Relaxed structures: Cd

In pure Cd, one Cd atom in 36 was replaced by Al, Ga or Au. All runs used one cell of 36 atoms, in which the atoms and the lattice relaxed.

Al substituting for Cd in Cd (P63/mmc), 1 in 36, relaxed in PBEsol (Quantum ESPRESSO):
{"group": "P-6m2", "cell": {"a": 8.725, "c": 11.473}, "sites": [["Al", "1a", 0, 0, 0], ["Cd", "1b", 0, 0, 0.5], ["Cd", "1c", "1/3", "2/3", 0], ["Cd", "1d", "1/3", "2/3", 0.5], ["Cd", "1e", "2/3", "1/3", 0], ["Cd", "1f", "2/3", "1/3", 0.5], ["Cd", "6l", 0.3312, 0, 0], ["Cd", "6m", 0, 0.3332, 0.5], ["Cd", "6n", 0.1108, 0.2217, 0.2469], ["Cd", "6n", 0.1112, 0.5556, 0.2514], ["Cd", "6n", 0.4446, 0.2223, 0.2506]]}

Ga substituting for Cd in Cd (P63/mmc), 1 in 36, relaxed in PBEsol (Quantum ESPRESSO):
{"group": "P-6m2", "cell": {"a": 8.737, "c": 11.438}, "sites": [["Cd", "1b", 0, 0, 0.5], ["Cd", "1c", "1/3", "2/3", 0], ["Cd", "1d", "1/3", "2/3", 0.5], ["Cd", "1e", "2/3", "1/3", 0], ["Cd", "1f", "2/3", "1/3", 0.5], ["Cd", "6l", 0.0001, 0.3311, 0], ["Cd", "6m", 0.3337, 0.0002, 0.5], ["Cd", "6n", 0.1108, 0.2216, 0.2503], ["Cd", "6n", 0.1115, 0.5557, 0.2505], ["Cd", "6n", 0.4447, 0.2223, 0.2484], ["Ga", "1a", 0, 0, 0]]}

Au substituting for Cd in Cd (P63/mmc), 1 in 36, relaxed in PBEsol (Quantum ESPRESSO):
{"group": "P-6m2", "cell": {"a": 8.771, "c": 11.231}, "sites": [["Au", "1a", 0, 0, 0], ["Cd", "1b", 0, 0, 0.5], ["Cd", "1c", "1/3", "2/3", 0], ["Cd", "1d", "1/3", "2/3", 0.5], ["Cd", "1e", "2/3", "1/3", 0], ["Cd", "1f", "2/3", "1/3", 0.5], ["Cd", "6l", 0.3317, 0.001, 0], ["Cd", "6m", 0.0004, 0.3327, 0.5], ["Cd", "6n", 0.1104, 0.2208, 0.2404], ["Cd", "6n", 0.1112, 0.5556, 0.2502], ["Cd", "6n", 0.4443, 0.2222, 0.2516]]}
